Relaxed structures: CoAgAl2

Films of CoAgAl2 with (110) faces were cut to different thicknesses. Each has the bulk's composition, and bare surfaces. The in-plane lattice was held at the bulk's, and all atoms relaxed.

The (110) surface of CoAgAl2 (Fm-3m), 4.2 Å film, relaxed in r2SCAN (VASP):
8
Lattice="4.2504 0 0 0 6.011 0 0 0 15.1214" pbc="T T F"
Ag 2.125 0 6.257
Al 0 1.701 6.511
Al 0 4.31 6.511
Co 2.125 3.006 6.927
Co 0 0 8.194
Al 2.125 1.304 8.611
Al 2.125 4.707 8.611
Ag 0 3.006 8.864

The (110) surface of CoAgAl2 (Fm-3m), 4.2 Å film, relaxed in PBEsol (VASP):
8
Lattice="4.2429 0 0 0 6.0004 0 0 0 15.1214" pbc="T T F"
Ag 2.121 0 6.294
Al 0 1.678 6.487
Al 0 4.323 6.487
Co 2.121 3 6.899
Co 0 0 8.222
Al 2.121 1.323 8.634
Al 2.121 4.678 8.634
Ag 0 3 8.827

The (110) surface of CoAgAl2 (Fm-3m), 6.4 Å film, relaxed in r2SCAN (VASP):
12
Lattice="4.2504 0 0 0 6.011 0 0 0 17.2429" pbc="T T F"
Ag 2.125 0 6.347
Al 0 1.622 6.421
Al 0 4.389 6.421
Co 2.125 3.006 6.735
Co 0 0 8.621
Al 2.125 1.412 8.621
Ag 0 3.006 8.621
Al 2.125 4.599 8.621
Co 2.125 3.006 10.508
Al 0 1.622 10.822
Al 0 4.389 10.822
Ag 2.125 0 10.895

The (110) surface of CoAgAl2 (Fm-3m), 6.4 Å film, relaxed in PBEsol (VASP):
12
Lattice="4.2429 0 0 0 6.0004 0 0 0 17.2429" pbc="T T F"
Ag 2.121 0 6.362
Al 0 1.61 6.423
Al 0 4.391 6.423
Co 2.121 3 6.74
Co 0 0 8.621
Al 2.121 1.413 8.621
Ag 0 3 8.621
Al 2.121 4.587 8.621
Co 2.121 3 10.503
Al 0 1.61 10.82
Al 0 4.391 10.82
Ag 2.121 0 10.881

The (110) surface of CoAgAl2 (Fm-3m), 8.5 Å film, relaxed in r2SCAN (VASP):
16
Lattice="4.2504 0 0 0 6.011 0 0 0 19.3644" pbc="T T F"
Ag 2.125 0 6.187
Al 0 1.618 6.466
Al 0 4.393 6.466
Co 2.125 3.006 6.687
Al 2.125 1.425 8.475
Al 2.125 4.586 8.475
Co 0 0 8.724
Ag 0 3.006 8.723
Ag 2.125 0 10.642
Co 2.125 3.006 10.64
Al 0 1.581 10.889
Al 0 4.43 10.889
Co 0 0 12.678
Al 2.125 1.388 12.899
Al 2.125 4.623 12.899
Ag 0 3.006 13.177

The (110) surface of CoAgAl2 (Fm-3m), 8.5 Å film, relaxed in PBEsol (VASP):
16
Lattice="4.2429 0 0 0 6.0004 0 0 0 19.3644" pbc="T T F"
Ag 2.121 0 6.222
Al 0 1.606 6.454
Al 0 4.394 6.454
Co 2.121 3 6.697
Al 2.121 1.427 8.498
Al 2.121 4.574 8.498
Co 0 0 8.742
Ag 0 3 8.704
Co 2.121 3 10.623
Ag 2.121 0 10.66
Al 0 1.574 10.866
Al 0 4.427 10.866
Co 0 0 12.668
Al 2.121 1.394 12.911
Al 2.121 4.606 12.911
Ag 0 3 13.143
